Relaxed structures: InAlPSb

Hydrostatic pressure was applied to InAlPSb. The atoms and the lattice relaxed at each pressure.

InAlPSb (Pmm2), at 0.5 GPa, relaxed in PBEsol (VASP):
{"group": "Pmm2", "cell": {"a": 5.224, "b": 5.23, "c": 3.145}, "sites": [["Al", "1d", 0.5, 0.5, 0.7677], ["In", "1a", 0, 0, 0.0023], ["P", "1c", 0.5, 0, 0.8318], ["Sb", "1b", 0, 0.5, 0.3982]]}

InAlPSb (Pmm2), at 1 GPa, relaxed in PBEsol (VASP):
{"group": "Pmm2", "cell": {"a": 5.21, "b": 5.222, "c": 3.135}, "sites": [["Al", "1d", 0.5, 0.5, 0.7702], ["In", "1a", 0, 0, 0.0028], ["P", "1c", 0.5, 0, 0.8298], ["Sb", "1b", 0, 0.5, 0.3972]]}

InAlPSb (Pmm2), at 1.5 GPa, relaxed in PBEsol (VASP):
{"group": "Pmm2", "cell": {"a": 5.196, "b": 5.214, "c": 3.126}, "sites": [["Al", "1d", 0.5, 0.5, 0.7728], ["In", "1a", 0, 0, 0.0033], ["P", "1c", 0.5, 0, 0.8276], ["Sb", "1b", 0, 0.5, 0.3963]]}

InAlPSb (Pmm2), at 2 GPa, relaxed in PBEsol (VASP):
{"group": "Pmm2", "cell": {"a": 5.182, "b": 5.207, "c": 3.118}, "sites": [["Al", "1d", 0.5, 0.5, 0.7753], ["In", "1a", 0, 0, 0.0042], ["P", "1c", 0.5, 0, 0.8252], ["Sb", "1b", 0, 0.5, 0.3953]]}
